Relaxed structures: Ga2Al2P3As

In Ga2Al2P3As, every P atom was replaced by N or Sb. Each began in the structure of Ga2Al2P3As, and the atoms and the lattice relaxed within its symmetry.

Ga2Al2P3As (R3m), relaxed in PBE:
{"group": "R3m", "cell": {"a": 3.934, "c": 38.551}, "sites": [["Al", "3a", 0, 0, 0.002], ["Al", "3a", 0, 0, 0.7506], ["As", "3a", 0, 0, 0.9378], ["Ga", "3a", 0, 0, 0.248], ["Ga", "3a", 0, 0, 0.4994], ["P", "3a", 0, 0, 0.1863], ["P", "3a", 0, 0, 0.4373], ["P", "3a", 0, 0, 0.6886]]}

Ga2Al2N3As (R3m), unstable to distortion according to a learned potential, relaxed in PBE:
{"group": "R3m", "cell": {"a": 3.285, "c": 34.669}, "sites": [["Al", "3a", 0, 0, 0.015], ["Al", "3a", 0, 0, 0.7531], ["As", "3a", 0, 0, 0.9425], ["Ga", "3a", 0, 0, 0.2347], ["Ga", "3a", 0, 0, 0.4934], ["N", "3a", 0, 0, 0.1783], ["N", "3a", 0, 0, 0.4357], ["N", "3a", 0, 0, 0.6972]]}

Ga2Al2Sb3As (R3m), relaxed in PBE:
{"group": "R3m", "cell": {"a": 4.328, "c": 42.226}, "sites": [["Al", "3a", 0, 0, 0.7489], ["Al", "3a", 0, 0, 0.9963], ["As", "3a", 0, 0, 0.9375], ["Ga", "3a", 0, 0, 0.2536], ["Ga", "3a", 0, 0, 0.5012], ["Sb", "3a", 0, 0, 0.1897], ["Sb", "3a", 0, 0, 0.4376], ["Sb", "3a", 0, 0, 0.6852]]}
